Relaxed structures: Ta4NbN5

In Ta4NbN5, every Nb atom was replaced by Ti, V or W. Each began in the structure of Ta4NbN5, and the atoms and the lattice relaxed within its symmetry.

Ta4NbN5 (P-6m2), relaxed in LDA (VASP):
{"group": "P-6m2", "cell": {"a": 2.918, "c": 14.298}, "sites": [["N", "1e", "2/3", "1/3", 0], ["N", "2i", "2/3", "1/3", 0.1997], ["N", "2i", "2/3", "1/3", 0.3983], ["Nb", "1b", 0, 0, 0.5], ["Ta", "2g", 0, 0, 0.0999], ["Ta", "2g", 0, 0, 0.2998]]}

Ta4NbN5 (P-6m2), relaxed in OFR2 (VASP):
{"group": "P-6m2", "cell": {"a": 2.936, "c": 14.404}, "sites": [["N", "1e", "2/3", "1/3", 0], ["N", "2i", "2/3", "1/3", 0.2], ["N", "2i", "2/3", "1/3", 0.3995], ["Nb", "1b", 0, 0, 0.5], ["Ta", "2g", 0, 0, 0.1001], ["Ta", "2g", 0, 0, 0.3003]]}

Ta4NbN5 (P-6m2), relaxed in HSE06 (our DFT code):
{"group": "P-6m2", "cell": {"a": 2.929, "c": 14.358}, "sites": [["N", "1e", "2/3", "1/3", 0], ["N", "2i", "2/3", "1/3", 0.2001], ["N", "2i", "2/3", "1/3", 0.3997], ["Nb", "1b", 0, 0, 0.5], ["Ta", "2g", 0, 0, 0.1001], ["Ta", "2g", 0, 0, 0.3003]]}

Ta4NbN5 (P-6m2), relaxed in HISS (our DFT code):
{"group": "P-6m2", "cell": {"a": 2.92, "c": 14.323}, "sites": [["N", "1e", "2/3", "1/3", 0], ["N", "2i", "2/3", "1/3", 0.2001], ["N", "2i", "2/3", "1/3", 0.3996], ["Nb", "1b", 0, 0, 0.5], ["Ta", "2g", 0, 0, 0.1001], ["Ta", "2g", 0, 0, 0.3003]]}

Ta4TiN5 (P-6m2), relaxed in LDA (VASP):
{"group": "P-6m2", "cell": {"a": 2.905, "c": 14.078}, "sites": [["N", "1e", "2/3", "1/3", 0], ["N", "2i", "2/3", "1/3", 0.2026], ["N", "2i", "2/3", "1/3", 0.4031], ["Ta", "2g", 0, 0, 0.1016], ["Ta", "2g", 0, 0, 0.3049], ["Ti", "1b", 0, 0, 0.5]]}

Ta4TiN5 (P-6m2), relaxed in OFR2 (VASP):
{"group": "P-6m2", "cell": {"a": 2.928, "c": 14.212}, "sites": [["N", "1e", "2/3", "1/3", 0], ["N", "2i", "2/3", "1/3", 0.2024], ["N", "2i", "2/3", "1/3", 0.4031], ["Ta", "2g", 0, 0, 0.1016], ["Ta", "2g", 0, 0, 0.3047], ["Ti", "1b", 0, 0, 0.5]]}

Ta4TiN5 (P-6m2), relaxed in r2SCAN+SOC (our DFT code):
{"group": "P-6m2", "cell": {"a": 2.93, "c": 14.211}, "sites": [["N", "1e", "2/3", "1/3", 0], ["N", "2i", "2/3", "1/3", 0.2024], ["N", "2i", "2/3", "1/3", 0.4028], ["Ta", "2g", 0, 0, 0.1015], ["Ta", "2g", 0, 0, 0.3047], ["Ti", "1b", 0, 0, 0.5]]}

Ta4TiN5 (P-6m2), relaxed in HSE06 (our DFT code):
{"group": "P-6m2", "cell": {"a": 2.921, "c": 14.165}, "sites": [["N", "1e", "2/3", "1/3", 0], ["N", "2i", "2/3", "1/3", 0.2025], ["N", "2i", "2/3", "1/3", 0.4032], ["Ta", "2g", 0, 0, 0.1016], ["Ta", "2g", 0, 0, 0.3049], ["Ti", "1b", 0, 0, 0.5]]}

Ta4TiN5 (P-6m2), relaxed in HISS (our DFT code):
{"group": "P-6m2", "cell": {"a": 2.913, "c": 14.123}, "sites": [["N", "1e", "2/3", "1/3", 0], ["N", "2i", "2/3", "1/3", 0.2025], ["N", "2i", "2/3", "1/3", 0.4033], ["Ta", "2g", 0, 0, 0.1016], ["Ta", "2g", 0, 0, 0.3049], ["Ti", "1b", 0, 0, 0.5]]}

Ta4VN5 (P-6m2), relaxed in LDA (VASP):
{"group": "P-6m2", "cell": {"a": 2.883, "c": 14.039}, "sites": [["N", "1e", "2/3", "1/3", 0], ["N", "2i", "2/3", "1/3", 0.2043], ["N", "2i", "2/3", "1/3", 0.4082], ["Ta", "2g", 0, 0, 0.1022], ["Ta", "2g", 0, 0, 0.3069], ["V", "1b", 0, 0, 0.5]]}

Ta4VN5 (P-6m2), relaxed in OFR2 (VASP):
{"group": "P-6m2", "cell": {"a": 2.904, "c": 14.165}, "sites": [["N", "1e", "2/3", "1/3", 0], ["N", "2i", "2/3", "1/3", 0.2041], ["N", "2i", "2/3", "1/3", 0.4081], ["Ta", "2g", 0, 0, 0.1022], ["Ta", "2g", 0, 0, 0.3067], ["V", "1b", 0, 0, 0.5]]}

Ta4VN5 (P-6m2), relaxed in r2SCAN+SOC (our DFT code):
{"group": "P-6m2", "cell": {"a": 2.906, "c": 14.162}, "sites": [["N", "1e", "2/3", "1/3", 0], ["N", "2i", "2/3", "1/3", 0.2041], ["N", "2i", "2/3", "1/3", 0.4077], ["Ta", "2g", 0, 0, 0.1022], ["Ta", "2g", 0, 0, 0.3067], ["V", "1b", 0, 0, 0.5]]}

Ta4VN5 (P-6m2), relaxed in HISS (our DFT code):
{"group": "P-6m2", "cell": {"a": 2.887, "c": 14.061}, "sites": [["N", "1e", "2/3", "1/3", 0], ["N", "2i", "2/3", "1/3", 0.2045], ["N", "2i", "2/3", "1/3", 0.4087], ["Ta", "2g", 0, 0, 0.1023], ["Ta", "2g", 0, 0, 0.3071], ["V", "1b", 0, 0, 0.5]]}

Ta4WN5 (P-6m2), relaxed in LDA (VASP):
{"group": "P-6m2", "cell": {"a": 2.905, "c": 14.218}, "sites": [["N", "1e", "2/3", "1/3", 0], ["N", "2i", "2/3", "1/3", 0.2015], ["N", "2i", "2/3", "1/3", 0.4026], ["Ta", "2g", 0, 0, 0.1006], ["Ta", "2g", 0, 0, 0.3017], ["W", "1b", 0, 0, 0.5]]}

Ta4WN5 (P-6m2), relaxed in OFR2 (VASP):
{"group": "P-6m2", "cell": {"a": 2.926, "c": 14.352}, "sites": [["N", "1e", "2/3", "1/3", 0], ["N", "2i", "2/3", "1/3", 0.2015], ["N", "2i", "2/3", "1/3", 0.4025], ["Ta", "2g", 0, 0, 0.1005], ["Ta", "2g", 0, 0, 0.3016], ["W", "1b", 0, 0, 0.5]]}

Ta4WN5 (P-6m2), relaxed in r2SCAN+SOC (our DFT code):
{"group": "P-6m2", "cell": {"a": 2.925, "c": 14.362}, "sites": [["N", "1e", "2/3", "1/3", 0], ["N", "2i", "2/3", "1/3", 0.2014], ["N", "2i", "2/3", "1/3", 0.4024], ["Ta", "2g", 0, 0, 0.1005], ["Ta", "2g", 0, 0, 0.3014], ["W", "1b", 0, 0, 0.5]]}

Ta4WN5 (P-6m2), relaxed in HSE06 (our DFT code):
{"group": "P-6m2", "cell": {"a": 2.92, "c": 14.278}, "sites": [["N", "1e", "2/3", "1/3", 0], ["N", "2i", "2/3", "1/3", 0.2019], ["N", "2i", "2/3", "1/3", 0.4034], ["Ta", "2g", 0, 0, 0.1007], ["Ta", "2g", 0, 0, 0.302], ["W", "1b", 0, 0, 0.5]]}

Ta4WN5 (P-6m2), relaxed in HISS (our DFT code):
{"group": "P-6m2", "cell": {"a": 2.91, "c": 14.243}, "sites": [["N", "1e", "2/3", "1/3", 0], ["N", "2i", "2/3", "1/3", 0.202], ["N", "2i", "2/3", "1/3", 0.4035], ["Ta", "2g", 0, 0, 0.1007], ["Ta", "2g", 0, 0, 0.302], ["W", "1b", 0, 0, 0.5]]}
